Relaxed structures: ScTaPtZn

In ScTaPtZn, every Sc atom was replaced by Zr or Lu. Each began in the structure of ScTaPtZn, and the atoms and the lattice relaxed within its symmetry.

ScTaPtZn (P4mm), unstable to distortion according to a learned potential, relaxed in PBEsol (GPAW):
{"group": "P4mm", "cell": {"a": 3.251, "c": 6.327}, "sites": [["Pt", "1a", 0, 0, 0.4898], ["Sc", "1b", 0.5, 0.5, 0.7487], ["Ta", "1b", 0.5, 0.5, 0.2513], ["Zn", "1a", 0, 0, 0.0103]]}

ScTaPtZn (P4mm), unstable to distortion according to a learned potential, relaxed in PBE (CP2K):
{"group": "P4mm", "cell": {"a": 3.292, "c": 6.409}, "sites": [["Pt", "1a", 0, 0, 0.4864], ["Sc", "1b", 0.5, 0.5, 0.7484], ["Ta", "1b", 0.5, 0.5, 0.254], ["Zn", "1a", 0, 0, 0.0111]]}

LuTaPtZn (P4mm), unstable to distortion according to a learned potential, relaxed in PBEsol (GPAW):
{"group": "P4mm", "cell": {"a": 3.297, "c": 6.548}, "sites": [["Lu", "1b", 0.5, 0.5, 0.7491], ["Pt", "1a", 0, 0, 0.4701], ["Ta", "1b", 0.5, 0.5, 0.2532], ["Zn", "1a", 0, 0, 0.0277]]}

LuTaPtZn (P4mm), held on the lattice of ScTaPtZn, relaxed in r2SCAN (VASP):
{"group": "P4mm", "cell": {"a": 3.273, "c": 6.388}, "sites": [["Lu", "1b", 0.5, 0.5, 0.7506], ["Pt", "1a", 0, 0, 0.4752], ["Ta", "1b", 0.5, 0.5, 0.25], ["Zn", "1a", 0, 0, 0.0242]]}

LuTaPtZn (P4mm), held on the lattice of ScTaPtZn, relaxed in PBEsol (GPAW):
{"group": "P4mm", "cell": {"a": 3.251, "c": 6.327}, "sites": [["Lu", "1b", 0.5, 0.5, 0.7511], ["Pt", "1a", 0, 0, 0.4768], ["Ta", "1b", 0.5, 0.5, 0.2496], ["Zn", "1a", 0, 0, 0.0225]]}

LuTaPtZn (P4mm), held on the lattice of ScTaPtZn, relaxed in PBE (CP2K):
{"group": "P4mm", "cell": {"a": 3.292, "c": 6.409}, "sites": [["Lu", "1b", 0.5, 0.5, 0.7502], ["Pt", "1a", 0, 0, 0.474], ["Ta", "1b", 0.5, 0.5, 0.2513], ["Zn", "1a", 0, 0, 0.0244]]}
